Relaxed structures from a DFT study of H on N's site in Si3N4 (P63/m)

They can include metastable forms and reference structures, such as a clean host or a free molecule. Learned potentials proposed many of the starting structures, and made any amorphous part.

A periodic cell (HN95Si72, charge +2), relaxed in r2SCAN:
168
Lattice="0 13.1731 0 11.4083 6.5866 0 -3.8028 6.5866 -11.6244" pbc="T T T"
N -2.423 8.609 -10.896
N 1.005 11.022 -10.898
N 3.802 10.977 -10.9
Si 5.393 11.653 -10.899
Si -1.619 11.937 -10.897
Si 2.437 12.031 -10.899
N -2.352 13.421 -10.897
N 5.207 13.381 -10.897
N 1.361 15.136 -10.899
Si 7.361 15.693 -10.895
Si -0.211 15.863 -10.897
H 7.32 17.44 -10.897
N -2.786 17.591 -10.897
N -0.003 17.574 -10.895
N 4.781 17.573 -10.9
Si 1.59 18.238 -10.897
Si -1.385 18.61 -10.896
Si 6.051 18.677 -10.898
N 1.423 19.961 -10.899
N 5.173 21.719 -10.898
Si 3.59 22.435 -10.899
N 6.212 19.549 -9.455
N 7.602 21.965 -9.454
N -1.423 6.39 -9.447
Si -1.581 8.108 -9.431
N 0.01 8.768 -9.45
N 2.779 8.772 -9.448
Si 0.286 10.452 -9.416
N -1.297 11.239 -9.424
N 6.228 11.205 -9.448
N 2.395 12.967 -9.443
Si 5.153 14.313 -9.437
Si -2.419 14.378 -9.407
Si 2.195 14.689 -9.444
N 6.575 15.342 -9.437
N -1.013 15.363 -9.438
N 3.79 15.364 -9.448
Si 3.985 17.072 -9.426
N 2.419 17.787 -9.439
Si 1.398 20.898 -9.443
Si 6.014 21.299 -9.443
Si 7.814 23.69 -9.445
N 7.62 17.564 -8.094
Si -1.386 5.437 -7.988
N -2.415 8.571 -7.99
Si 3.595 9.263 -7.992
N 1.05 10.984 -7.976
N 3.814 10.977 -7.995
Si -2.208 11.677 -7.986
Si 5.401 11.654 -7.989
Si 2.441 12.023 -7.982
N -2.393 13.392 -7.991
N 5.213 13.38 -7.989
N 1.374 15.145 -7.99
Si 7.408 15.845 -7.987
Si -0.203 15.859 -7.979
N -0.004 17.573 -7.985
N 4.825 17.579 -7.998
Si 1.588 18.243 -7.983
Si 6.225 18.593 -7.994
N 1.417 19.966 -7.988
N 5.178 21.718 -7.996
N 8.623 24.175 -7.993
N 6.212 19.546 -6.553
N -1.409 6.381 -6.534
Si 1.389 7.746 -6.538
Si -1.582 8.104 -6.53
N 0.005 8.785 -6.539
N 2.791 8.764 -6.542
Si 0.218 10.499 -6.528
Si 7.817 10.502 -6.538
N -1.372 11.209 -6.548
N 6.234 11.205 -6.54
N 2.399 12.971 -6.536
Si 5.188 14.334 -6.536
Si 2.215 14.694 -6.537
N -1.014 15.358 -6.531
N 3.807 15.373 -6.543
N 6.595 15.357 -6.545
Si 4.012 17.088 -6.536
N 2.429 17.791 -6.535
Si 8.994 20.927 -6.525
Si 6.019 21.275 -6.54
N 7.608 21.957 -6.544
N 0.006 4.394 -5.059
Si 1.597 5.072 -5.082
Si -1.379 5.43 -5.082
N 1.414 6.795 -5.087
N 5.181 8.55 -5.092
Si 3.599 9.264 -5.09
N 1.019 11.003 -5.08
N 3.806 10.981 -5.086
N 8.627 10.999 -5.086
Si 5.397 11.657 -5.089
Si 2.425 12.02 -5.083
N 5.221 13.383 -5.088
N 1.382 15.148 -5.084
N 8.986 15.138 -5.082
Si 7.404 15.848 -5.086
Si -0.201 15.851 -5.08
N 4.824 17.592 -5.091
N 7.613 17.565 -5.11
Si 9.203 18.245 -5.086
Si 6.23 18.605 -5.091
N 9.027 19.97 -5.083
N -1.01 2.185 -3.621
N 2.431 4.625 -3.62
N 6.206 6.382 -3.64
Si 1.387 7.753 -3.646
Si 6.018 8.107 -3.638
N 0.001 8.783 -3.627
N 2.788 8.768 -3.637
N 7.61 8.784 -3.632
Si 0.212 10.501 -3.631
Si 7.813 10.5 -3.639
N 6.232 11.205 -3.635
N 2.393 12.972 -3.63
N 10.01 12.959 -3.62
Si 5.191 14.333 -3.637
Si 2.22 14.694 -3.637
Si 9.821 14.687 -3.631
N 3.808 15.374 -3.632
N 6.593 15.353 -3.636
Si 4.019 17.087 -3.642
N 10.036 17.79 -3.635
Si 8.992 20.921 -3.632
Si -0.197 2.673 -2.179
Si 1.593 5.091 -2.183
Si 6.244 5.435 -2.191
N 1.407 6.806 -2.179
N 5.176 8.556 -2.185
Si 3.598 9.272 -2.191
N 1.017 11.003 -2.176
N 3.8 10.987 -2.178
N 8.626 10.991 -2.177
Si 5.392 11.656 -2.188
Si 2.418 12.024 -2.18
Si 10.025 12.006 -2.179
N 5.221 13.38 -2.185
N 8.98 15.131 -2.176
N 1.389 15.161 -2.176
Si 7.398 15.849 -2.184
N 4.851 17.572 -2.195
N 7.616 17.563 -2.183
Si 9.204 18.24 -2.184
N 9.017 19.966 -2.182
N 0.013 4.391 -2.076
Si 4.088 3.866 -0.755
Si 1.383 7.791 -0.762
N 2.505 4.653 -0.746
N 6.198 6.38 -0.732
Si 8.957 7.727 -0.733
Si 5.998 8.103 -0.731
N -0.004 8.791 -0.717
N 2.79 8.776 -0.731
N 7.594 8.777 -0.726
N 10.378 8.756 -0.73
Si 0.209 10.517 -0.726
Si 7.787 10.485 -0.749
N 6.221 11.201 -0.73
N 2.38 12.977 -0.72
N 10.014 12.962 -0.717
Si 5.201 14.311 -0.73
Si 2.222 14.695 -0.737
Si 9.816 14.712 -0.728
N 3.813 15.355 -0.721
N 6.581 15.36 -0.727
N 10.031 17.791 -0.725

A periodic cell (HN95Si72), relaxed in r2SCAN:
168
Lattice="0 13.1731 0 11.4083 6.5866 0 -3.8028 6.5866 -11.6244" pbc="T T T"
N -2.405 8.323 -10.896
N 0.964 11.017 -10.899
N 3.771 10.962 -10.899
Si 5.366 11.622 -10.898
Si -2.412 11.784 -10.894
Si 2.39 12.008 -10.899
N 5.154 13.337 -10.897
N -2.281 13.508 -10.896
N 1.383 15.141 -10.897
Si 7.394 15.456 -10.898
Si -0.192 15.855 -10.897
H 7.605 16.863 -10.906
N -2.79 17.613 -10.9
N 0.035 17.565 -10.894
N 5.009 17.551 -10.892
Si 1.623 18.246 -10.892
Si -1.354 18.592 -10.898
Si 6.457 18.669 -10.896
N 1.407 19.968 -10.894
N 5.185 21.748 -10.895
Si 3.585 22.42 -10.897
Si 0.129 10.512 -9.47
N -1.492 11.181 -9.498
Si 4.082 17.084 -9.465
N 2.486 17.803 -9.452
Si -1.566 8.04 -9.427
N 2.782 8.749 -9.445
N -0.012 8.783 -9.447
N 6.213 11.201 -9.438
N 2.382 12.964 -9.449
Si 5.13 14.259 -9.425
Si -2.398 14.383 -9.431
Si 2.215 14.693 -9.445
N 6.596 15.157 -9.409
N -1.001 15.396 -9.428
N 3.81 15.367 -9.449
N -1.355 19.505 -9.42
N 6.203 19.583 -9.421
Si 1.376 20.917 -9.442
Si 6.02 21.3 -9.437
N 7.609 21.983 -9.438
Si 7.812 23.696 -9.442
N 7.569 17.529 -8.084
Si -1.355 5.403 -7.972
N -2.424 8.521 -7.994
Si 3.581 9.244 -7.99
N 0.953 11.016 -8.019
N 3.766 10.958 -7.993
Si -2.25 11.646 -8.019
Si 5.362 11.624 -7.979
Si 2.386 12.006 -8.002
N 5.14 13.335 -7.963
N -2.395 13.38 -8.003
N 1.386 15.136 -7.989
Si -0.188 15.849 -7.976
Si 7.392 15.794 -8.008
N 0.036 17.555 -7.965
N 4.829 17.567 -7.978
Si 1.625 18.24 -7.993
Si 6.21 18.605 -7.995
N 1.417 19.963 -7.991
N 5.175 21.736 -7.984
N 8.627 24.175 -7.983
Si 0.179 10.491 -6.556
N -1.415 11.181 -6.562
N -1.399 6.361 -6.525
Si 1.375 7.731 -6.534
Si -1.594 8.083 -6.535
N -0.008 8.77 -6.541
N 2.776 8.75 -6.536
Si 7.81 10.489 -6.537
N 6.22 11.185 -6.534
N 2.37 12.949 -6.545
Si 5.171 14.306 -6.531
Si 2.209 14.674 -6.537
N -1.013 15.341 -6.534
N 6.583 15.321 -6.545
N 3.798 15.354 -6.531
Si 4.01 17.068 -6.53
N 2.434 17.786 -6.526
N 6.191 19.539 -6.533
Si 8.989 20.908 -6.543
Si 6.012 21.268 -6.537
N 7.604 21.944 -6.539
N -0.007 4.372 -5.055
Si 1.582 5.057 -5.077
Si -1.387 5.415 -5.073
N 1.406 6.782 -5.08
N 5.175 8.543 -5.084
Si 3.59 9.248 -5.088
N 0.994 10.992 -5.103
N 3.796 10.963 -5.088
N 8.62 10.982 -5.083
Si 5.39 11.639 -5.076
Si 2.409 11.999 -5.098
N 5.205 13.363 -5.076
N 1.372 15.126 -5.084
N 8.973 15.122 -5.086
Si -0.213 15.827 -5.072
Si 7.387 15.826 -5.092
N 7.587 17.546 -5.108
N 4.801 17.569 -5.067
Si 9.178 18.224 -5.1
Si 6.203 18.587 -5.081
N 9.01 19.949 -5.098
N 2.39 4.601 -3.61
N 6.172 6.362 -3.631
Si 1.381 7.734 -3.628
Si 6.011 8.088 -3.633
N -0.003 8.773 -3.635
N 2.786 8.756 -3.631
N 7.602 8.766 -3.636
Si 0.197 10.491 -3.642
Si 7.817 10.48 -3.629
N 6.242 11.199 -3.628
N 2.398 12.948 -3.646
N 9.999 12.954 -3.625
Si 5.177 14.317 -3.628
Si 2.207 14.67 -3.634
Si 9.814 14.682 -3.631
N -1.022 15.317 -3.624
N 6.578 15.337 -3.636
N 3.794 15.356 -3.625
Si 3.982 17.076 -3.613
N 10.012 17.768 -3.644
Si 8.974 20.891 -3.642
Si -0.216 2.619 -2.16
N 4.759 4.427 -2.152
Si 1.553 5.06 -2.151
Si 6.189 5.419 -2.172
N 1.405 6.793 -2.167
N 5.187 8.55 -2.181
Si 3.614 9.265 -2.191
N 1.016 11.002 -2.195
N 3.84 10.971 -2.195
N 8.632 10.977 -2.181
Si 5.43 11.653 -2.164
Si 2.446 11.989 -2.2
Si 10.011 12.016 -2.166
N 5.22 13.376 -2.171
N 1.377 15.108 -2.175
N 8.976 15.147 -2.184
Si 7.382 15.829 -2.181
N 7.569 17.543 -2.184
Si 9.163 18.211 -2.194
N 8.942 19.922 -2.209
N -0.038 4.355 -2.085
N 10.397 8.565 -0.761
N 2.448 12.92 -0.752
Si 3.928 3.927 -0.702
N 2.309 4.598 -0.67
N 6.185 6.377 -0.725
Si 8.931 7.67 -0.745
Si 1.404 7.795 -0.737
Si 6.018 8.106 -0.726
N 0.004 8.811 -0.735
N 2.8 8.809 -0.74
N 7.613 8.78 -0.719
Si 0.206 10.524 -0.734
Si 7.886 10.496 -0.696
N 6.29 11.216 -0.706
N 10.007 12.999 -0.745
Si 5.178 14.331 -0.722
Si 2.236 14.627 -0.742
Si 9.822 14.716 -0.729
N 6.584 15.336 -0.724
N 3.791 15.37 -0.72
N 10.014 17.788 -0.734

A periodic cell (HN95Si72, charge -2), relaxed in r2SCAN:
168
Lattice="0 13.1731 0 11.4083 6.5866 0 -3.8028 6.5866 -11.6244" pbc="T T T"
H 6.637 17.167 -11.584
Si 7.545 15.905 -10.975
N -2.418 8.276 -10.904
N 0.984 10.993 -10.889
N 3.78 10.976 -10.896
Si 5.374 11.658 -10.897
Si 2.388 12.008 -10.894
N -2.317 13.395 -10.889
N 5.182 13.374 -10.893
N 1.38 15.138 -10.893
Si -0.211 15.831 -10.892
N -0.003 17.544 -10.892
N -2.801 17.598 -10.897
Si 1.58 18.231 -10.884
Si -1.377 18.586 -10.894
Si 6.366 18.573 -10.925
N 1.416 19.96 -10.891
N 5.183 21.76 -10.896
Si 3.592 22.431 -10.895
Si -2.593 11.461 -10.844
N 4.692 17.734 -10.846
Si -1.581 8.042 -9.452
Si 0.137 10.505 -9.45
Si -2.415 14.315 -9.472
Si 5.207 14.37 -9.472
N 6.602 15.395 -9.5
N -0.004 8.77 -9.435
N 2.788 8.755 -9.437
N -1.436 11.175 -9.431
N 6.219 11.209 -9.446
N 2.374 12.965 -9.443
Si 2.22 14.695 -9.44
N -1.019 15.363 -9.429
N 3.801 15.386 -9.436
Si 3.983 17.124 -9.435
N 2.37 17.768 -9.41
N -1.355 19.499 -9.413
N 6.137 19.579 -9.417
Si 1.38 20.914 -9.438
Si 6.011 21.278 -9.441
N 7.604 21.962 -9.435
Si 7.804 23.67 -9.443
Si -1.383 5.403 -7.966
N -2.439 8.522 -8.004
Si 3.588 9.267 -7.985
N 0.989 10.996 -7.997
N 3.787 10.987 -7.991
Si -2.228 11.662 -8.006
Si 5.383 11.669 -7.999
Si 2.393 12.012 -7.998
N -2.401 13.387 -7.99
N 5.221 13.396 -8.011
N 1.373 15.132 -7.985
Si -0.212 15.834 -7.981
Si 7.396 15.853 -8.042
N 4.787 17.596 -7.967
N 7.579 17.578 -8.019
Si 1.569 18.235 -7.963
Si 6.188 18.62 -8.002
N 1.406 19.962 -7.978
N 5.176 21.757 -7.978
N 8.607 24.17 -7.982
N -0.008 17.544 -7.939
Si 5.19 14.336 -6.555
N 6.588 15.359 -6.561
N -1.415 6.368 -6.522
Si 1.371 7.738 -6.529
Si -1.609 8.093 -6.545
N -0.015 8.774 -6.535
N 2.774 8.761 -6.531
Si 0.182 10.495 -6.546
Si 7.802 10.498 -6.531
N -1.402 11.199 -6.536
N 6.22 11.209 -6.542
N 2.382 12.959 -6.541
Si 2.207 14.685 -6.536
N -1.024 15.336 -6.529
N 3.797 15.363 -6.531
Si 3.998 17.083 -6.522
N 2.411 17.782 -6.512
N 6.175 19.553 -6.526
Si 8.976 20.911 -6.543
Si 6.005 21.277 -6.536
N 7.595 21.956 -6.528
N -0.012 4.38 -5.056
Si 1.578 5.062 -5.059
Si -1.393 5.421 -5.066
N 1.399 6.789 -5.074
N 5.173 8.554 -5.078
Si 3.587 9.253 -5.078
N 1.002 10.99 -5.093
N 3.796 10.97 -5.092
N 8.61 10.991 -5.073
Si 5.387 11.654 -5.087
Si 2.41 12.005 -5.095
N 5.212 13.38 -5.097
N 1.372 15.132 -5.084
N 8.971 15.131 -5.087
Si -0.216 15.834 -5.077
Si 7.389 15.843 -5.101
N 4.802 17.578 -5.064
N 7.59 17.561 -5.089
Si 9.18 18.241 -5.088
Si 6.203 18.599 -5.08
N 8.996 19.962 -5.088
N 2.405 4.609 -3.61
N 6.171 6.37 -3.625
Si 1.372 7.73 -3.612
Si 6.008 8.096 -3.626
N 2.78 8.749 -3.628
N -0.009 8.775 -3.636
N 7.597 8.776 -3.631
Si 0.192 10.492 -3.637
Si 7.807 10.492 -3.612
N 6.224 11.2 -3.635
N 2.401 12.951 -3.646
N 9.984 12.953 -3.618
Si 5.185 14.322 -3.636
Si 2.217 14.677 -3.635
Si 9.807 14.68 -3.628
N -1.016 15.322 -3.633
N 6.584 15.342 -3.642
N 3.805 15.359 -3.637
Si 3.988 17.082 -3.609
N 10.015 17.784 -3.635
Si 8.977 20.906 -3.631
Si -0.196 2.619 -2.166
N 4.78 4.415 -2.153
Si 6.192 5.423 -2.166
N 1.402 6.787 -2.165
N 5.185 8.547 -2.172
Si 3.598 9.244 -2.175
N 1.005 10.997 -2.191
N 3.807 10.954 -2.211
N 8.602 10.993 -2.158
Si 5.388 11.645 -2.178
Si 2.428 11.985 -2.2
N 5.218 13.373 -2.182
N 1.401 15.109 -2.186
N 8.979 15.169 -2.188
Si 7.387 15.841 -2.183
N 7.576 17.556 -2.18
Si 9.169 18.232 -2.183
N 8.955 19.944 -2.195
N -0.019 4.36 -2.131
Si 1.572 5.056 -2.132
Si 10.011 12.006 -2.142
N 10.479 8.559 -0.772
N 2.453 12.907 -0.754
N 9.958 13.005 -0.751
Si 3.927 3.92 -0.698
N 2.344 4.582 -0.689
N 6.179 6.378 -0.719
Si 1.39 7.724 -0.686
Si 9.006 7.725 -0.733
Si 6.033 8.109 -0.716
N 0.004 8.793 -0.732
N 2.787 8.772 -0.731
N 7.625 8.788 -0.712
Si 0.199 10.502 -0.728
Si 7.81 10.526 -0.671
N 6.198 11.183 -0.724
Si 5.184 14.326 -0.722
Si 2.232 14.622 -0.728
Si 9.819 14.705 -0.728
N 6.593 15.335 -0.726
N 3.803 15.356 -0.727
N 10.017 17.796 -0.73

A periodic cell (HN95Si72, charge -3, atomic moments summing to 0.4 μB), relaxed in r2SCAN:
168
Lattice="0 13.1731 0 11.4083 6.5866 0 -3.8028 6.5866 -11.6244" pbc="T T T"
N -2.46 8.425 -10.927
N 1.034 10.974 -10.895
N 3.806 10.961 -10.892
Si -2.408 11.677 -10.85
Si 5.387 11.664 -10.894
Si 2.419 12.001 -10.893
N 5.161 13.372 -10.896
N -2.184 13.497 -10.893
N 1.356 15.126 -10.894
Si -0.212 15.864 -10.893
Si 7.387 16.117 -10.863
N -2.792 17.598 -10.896
N 0.002 17.576 -10.893
N 4.711 17.673 -10.896
Si 1.595 18.246 -10.892
Si 6.59 18.328 -10.862
Si -1.379 18.611 -10.898
N 1.412 19.973 -10.892
N 5.195 21.709 -10.893
Si 3.616 22.412 -10.894
H -3.156 10.276 -9.857
Si -1.616 8.105 -9.485
Si -2.387 14.362 -9.452
Si 4.007 17.107 -9.475
N -1.387 6.37 -9.434
N 2.796 8.748 -9.441
N -0.006 8.793 -9.441
Si 0.19 10.521 -9.442
N 6.23 11.219 -9.44
N -1.309 11.319 -9.412
N 2.379 12.958 -9.44
Si 5.17 14.338 -9.444
Si 2.202 14.69 -9.439
N 6.559 15.295 -9.425
N -1.012 15.424 -9.414
N 3.776 15.37 -9.432
N 2.393 17.783 -9.423
N 6.225 19.534 -9.422
Si 1.37 20.928 -9.441
Si 6.037 21.22 -9.446
N 7.611 21.968 -9.436
Si 7.811 23.676 -9.442
Si 7.407 15.867 -8.054
Si -1.381 5.44 -7.982
N -2.417 8.552 -7.997
Si 3.604 9.252 -7.993
N 1.04 10.974 -7.978
N 3.805 10.97 -7.99
N 8.618 11.012 -7.984
Si -2.202 11.689 -7.996
Si 5.389 11.66 -7.989
Si 2.422 12.009 -7.989
N -2.378 13.418 -7.982
N 5.173 13.37 -7.981
N 1.366 15.137 -7.978
Si -0.204 15.871 -7.967
N 0 17.582 -7.95
N 4.807 17.587 -7.99
Si 1.589 18.25 -7.977
Si 6.221 18.606 -8.002
N 1.41 19.975 -7.982
N 5.189 21.733 -7.991
N 7.612 17.59 -7.885
N -1.409 6.384 -6.524
Si 1.382 7.746 -6.531
Si -1.595 8.11 -6.546
N 0.002 8.784 -6.527
N 2.793 8.756 -6.535
Si 0.207 10.502 -6.538
Si 7.816 10.506 -6.533
N -1.363 11.225 -6.525
N 6.232 11.211 -6.535
N 2.387 12.964 -6.535
Si 5.199 14.34 -6.548
Si 2.214 14.692 -6.533
N 6.606 15.346 -6.548
N -1.02 15.366 -6.518
N 3.803 15.369 -6.53
Si 4.018 17.088 -6.543
N 2.43 17.794 -6.524
N 6.181 19.555 -6.521
Si 8.989 20.926 -6.532
Si 6.016 21.272 -6.54
N 7.604 21.966 -6.526
N 0.004 4.392 -5.072
Si 1.596 5.067 -5.067
Si -1.379 5.431 -5.07
N 1.414 6.794 -5.077
N 5.183 8.561 -5.082
Si 3.599 9.262 -5.087
N 1.022 10.992 -5.08
N 3.806 10.98 -5.096
N 8.622 11.002 -5.077
Si 5.397 11.663 -5.085
Si 2.42 12.016 -5.085
N 5.216 13.386 -5.088
N 1.379 15.143 -5.08
N 8.992 15.142 -5.076
Si -0.208 15.849 -5.064
Si 7.404 15.844 -5.095
N 4.821 17.576 -5.078
N 7.608 17.564 -5.057
Si 9.196 18.247 -5.082
Si 6.221 18.6 -5.082
N 9.01 19.973 -5.078
N -1.011 2.167 -3.622
N 2.432 4.623 -3.618
N 6.191 6.374 -3.625
Si 1.388 7.74 -3.618
Si 6.016 8.1 -3.629
N 0.004 8.781 -3.629
N 2.786 8.771 -3.639
N 7.603 8.784 -3.633
Si 0.207 10.497 -3.628
Si 7.82 10.503 -3.615
N 6.232 11.208 -3.636
N 2.396 12.966 -3.638
N 10.006 12.956 -3.619
Si 5.194 14.333 -3.633
Si 2.213 14.693 -3.624
Si 9.822 14.675 -3.617
N 6.603 15.339 -3.631
N 3.808 15.365 -3.636
Si 4.011 17.085 -3.62
N 10.034 17.791 -3.628
Si 8.99 20.919 -3.62
N 0.011 4.376 -2.191
Si 6.224 5.415 -2.172
N 1.438 6.806 -2.169
N 5.175 8.547 -2.182
Si 3.604 9.277 -2.191
N 1.012 11 -2.179
N 3.808 10.985 -2.222
N 8.609 11.007 -2.168
Si 5.392 11.663 -2.183
Si 2.423 12.01 -2.187
N 5.218 13.386 -2.182
N 1.381 15.124 -2.182
N 8.994 15.105 -2.155
Si 7.416 15.824 -2.17
N 7.608 17.545 -2.169
N 4.829 17.567 -2.173
Si 9.191 18.241 -2.175
N 8.977 19.953 -2.184
Si -0.21 2.654 -2.132
Si 1.598 5.069 -2.137
Si 10.037 12 -2.141
Si 3.981 3.919 -0.71
N 2.438 4.65 -0.707
N 6.185 6.368 -0.723
Si 1.421 7.768 -0.708
Si 8.986 7.753 -0.721
Si 6.011 8.099 -0.721
N 10.382 8.706 -0.743
N 0.007 8.783 -0.727
N 2.791 8.835 -0.747
N 7.585 8.781 -0.732
Si 0.203 10.494 -0.721
Si 7.808 10.517 -0.686
N 6.193 11.191 -0.738
N 2.429 12.943 -0.745
N 10.084 12.906 -0.698
Si 5.18 14.335 -0.722
Si 9.851 14.604 -0.698
Si 2.196 14.672 -0.711
N 6.602 15.33 -0.721
N 3.801 15.364 -0.733
N 10.032 17.801 -0.723

A periodic cell (HN95Si72, charge -1, atomic moments summing to 0.5 μB), relaxed in r2SCAN:
168
Lattice="0 13.1731 0 11.4083 6.5866 0 -3.8028 6.5866 -11.6244" pbc="T T T"
H 6.659 17.329 -11.514
N -2.404 8.398 -10.899
N 1.016 10.989 -10.89
N 3.796 10.988 -10.896
Si -2.404 11.495 -10.853
Si 5.388 11.67 -10.895
Si 2.407 12.019 -10.893
N -2.378 13.352 -10.889
N 5.212 13.393 -10.893
N 1.377 15.141 -10.892
Si -0.214 15.833 -10.892
Si 7.533 15.967 -10.948
N -0.017 17.548 -10.892
N -2.798 17.589 -10.894
N 4.607 17.741 -10.858
Si 1.567 18.231 -10.886
Si -1.387 18.593 -10.893
Si 6.133 18.624 -10.937
N 1.421 19.96 -10.893
N 5.179 21.76 -10.896
Si 3.59 22.445 -10.895
Si -2.425 14.307 -9.46
Si 5.217 14.386 -9.471
N 6.604 15.445 -9.499
N -1.383 6.348 -9.424
Si -1.575 8.07 -9.445
N 0.009 8.771 -9.434
N 2.791 8.763 -9.438
Si 0.193 10.497 -9.44
N -1.373 11.196 -9.416
N 6.226 11.211 -9.446
N 2.386 12.969 -9.44
Si 2.216 14.695 -9.44
N -1.023 15.343 -9.438
N 3.802 15.388 -9.438
Si 3.949 17.118 -9.422
N 2.348 17.764 -9.406
N 6.141 19.565 -9.438
Si 1.389 20.911 -9.438
Si 6.008 21.286 -9.445
N 7.603 21.952 -9.441
Si 7.806 23.667 -9.442
Si -1.393 5.415 -7.973
N -2.433 8.542 -8.001
Si 3.593 9.274 -7.986
N 1.018 10.992 -7.984
N 3.803 10.993 -7.99
Si -2.208 11.666 -7.995
Si 5.395 11.68 -8
Si 2.412 12.02 -7.99
N -2.4 13.387 -7.983
N 5.242 13.412 -8.015
N 1.371 15.136 -7.986
Si -0.218 15.834 -7.985
Si 7.403 15.867 -8.026
N -0.023 17.549 -7.95
N 4.786 17.605 -7.977
N 7.597 17.587 -8.029
Si 1.555 18.238 -7.959
Si 6.197 18.613 -8.001
N 1.407 19.965 -7.977
N 5.177 21.747 -7.984
N 8.607 24.169 -7.985
Si 5.192 14.348 -6.553
N 6.589 15.373 -6.558
N -1.42 6.377 -6.527
Si 1.377 7.744 -6.528
Si -1.602 8.103 -6.542
N -0.009 8.781 -6.533
N 2.78 8.767 -6.533
Si 0.198 10.499 -6.538
Si 7.803 10.502 -6.531
N -1.385 11.207 -6.531
N 6.224 11.217 -6.542
N 2.392 12.968 -6.536
Si 2.208 14.693 -6.535
N -1.023 15.343 -6.528
N 3.798 15.373 -6.536
Si 3.997 17.093 -6.524
N 2.408 17.785 -6.514
N 6.184 19.556 -6.537
Si 8.978 20.918 -6.535
Si 6.007 21.281 -6.536
N 7.596 21.96 -6.53
N -0.011 4.39 -5.054
Si 1.58 5.068 -5.061
Si -1.393 5.43 -5.07
N 1.401 6.794 -5.075
N 5.173 8.559 -5.08
Si 3.588 9.261 -5.078
N 1.009 10.997 -5.085
N 3.797 10.978 -5.088
N 8.612 10.999 -5.075
Si 5.388 11.662 -5.09
Si 2.414 12.014 -5.088
N 5.216 13.388 -5.099
N 1.372 15.141 -5.082
N 8.973 15.141 -5.087
Si -0.214 15.844 -5.077
Si 7.393 15.854 -5.097
N 4.807 17.59 -5.072
N 7.597 17.571 -5.091
Si 9.189 18.249 -5.083
Si 6.211 18.608 -5.084
N 9.004 19.972 -5.08
N -1.016 2.172 -3.626
N 2.414 4.617 -3.611
N 6.183 6.381 -3.63
Si 1.373 7.738 -3.617
Si 6.009 8.106 -3.627
N -0.008 8.782 -3.632
N 2.78 8.754 -3.627
N 7.599 8.785 -3.627
Si 0.197 10.499 -3.632
Si 7.805 10.502 -3.618
N 6.219 11.204 -3.637
N 2.395 12.962 -3.637
N 9.984 12.964 -3.619
Si 5.186 14.331 -3.639
Si 2.216 14.688 -3.633
Si 9.809 14.691 -3.63
N 3.805 15.369 -3.637
N 6.585 15.354 -3.641
Si 3.999 17.089 -3.616
N 10.023 17.796 -3.631
Si 8.983 20.92 -3.625
Si -0.196 2.651 -2.167
N 4.808 4.414 -2.166
Si 6.208 5.435 -2.173
N 1.399 6.79 -2.169
N 5.179 8.552 -2.172
Si 3.59 9.247 -2.172
N 1.004 10.999 -2.183
N 3.789 10.962 -2.2
N 8.598 11.004 -2.158
Si 5.371 11.649 -2.187
Si 2.416 12.001 -2.19
Si 10.008 12.017 -2.152
N 5.215 13.377 -2.186
N 1.395 15.131 -2.181
N 8.979 15.181 -2.191
Si 7.388 15.858 -2.185
N 7.592 17.572 -2.18
Si 9.184 18.248 -2.178
N 8.993 19.968 -2.18
N -0.011 4.385 -2.111
Si 1.587 5.064 -2.14
N 9.936 13.02 -0.751
Si 3.983 3.913 -0.709
N 2.406 4.601 -0.705
N 6.187 6.383 -0.721
Si 1.378 7.718 -0.697
Si 9.014 7.754 -0.724
Si 6.024 8.109 -0.718
N 10.456 8.677 -0.74
N 0.003 8.79 -0.726
N 2.781 8.753 -0.722
N 7.617 8.791 -0.714
Si 0.202 10.503 -0.724
Si 7.768 10.52 -0.7
N 6.17 11.18 -0.734
N 2.423 12.932 -0.74
Si 5.194 14.325 -0.725
Si 2.234 14.653 -0.728
Si 9.811 14.73 -0.732
N 6.596 15.346 -0.727
N 3.815 15.358 -0.729
N 10.025 17.799 -0.726
